Tetragonal Mn4Pd5Ag from first principles

The starting structure is a calculated one from the Alexandria database (agm006040580).

We optimised the atoms and lattice with plane-wave r2SCAN in our DFT code, keeping the symmetry. We then ran rev-vdW-DF2+SOC (VASP) on the result. For comparison we relaxed it with PBEsol (our DFT code) and the machine-learned potential PET-OMat-S.

Computing times, on virtual CPUs of a shared AMD EPYC server
Method | k-points | One run
r2SCAN (our DFT code) | 10×10×2 | 1.9 min on 1 CPU
r2SCAN (VASP) | 10×10×2 | not given
PBEsol (our DFT code) | 10×10×2 | 53 s on 1 CPU
rev-vdW-DF2+SOC (VASP) | 10×10×2 | not given
r2SCAN-L (VASP) | 10×10×2 | not given
r2SCAN (our DFT code, second run) | 10×10×2 | 58 s on 4 CPUs
HSE06 (our DFT code) | 10×10×2 | 50 s on 12 CPUs
HSE03 (our DFT code) | 10×10×2 | 53 s on 12 CPUs
PET-OMat-S | n/a | under 1 s on 1 CPU
PBEsol+DMFT (w2dynamics) | 12×12×2 | not given
One run is the wall time to compute the 10-atom cell from scratch, at fixed geometry with those k-points, plus any analysis of its bands, orbitals and charges, which differs between methods. DMFT's k-points and times are for primitive cells, which can have fewer atoms, and one run covers its bands and all the iterations of its loop.

The formation energy's elemental references include antiferromagnetic fcc Mn. The density of states is a broadened average over interpolated bands, and can be 20% or more from the value at the Fermi level itself. Bulk Mn4Pd5Ag was computed with parallel spins. At its relaxed geometry under PBEsol, the lower of two antiparallel starts ends about 50 meV per magnetic atom lower, so the moment, gap and stability given are not the ground state's.

Formation energy (eV/atom): r2SCAN gives −0.420, PBEsol gives −0.089, PET-OMat-S gives −0.207
Density of states within 0.4 eV of E_F (states/eV per atom): r2SCAN gives 0.34, PBEsol gives 0.46, rev-vdW-DF2+SOC gives 0.49

The hybrid HSE06 in our DFT code disagrees on the formation energy, giving −0.589 eV/atom.

At 0 K, PBEsol finds it unstable against strain.

The crystal is tetragonal (P4/mmm). Its primitive cell in extended XYZ format, in Å:
10
Lattice="3.1669 0 0 0 3.1669 0 0 0 15.2097" pbc="T T T"
Mn 0 0 1.508
Mn 0 0 13.701
Mn 0 0 4.531
Mn 0 0 10.678
Pd 1.583 1.583 0
Pd 1.583 1.583 2.996
Pd 1.583 1.583 12.214
Pd 1.583 1.583 5.934
Pd 1.583 1.583 9.276
Ag 0 0 7.605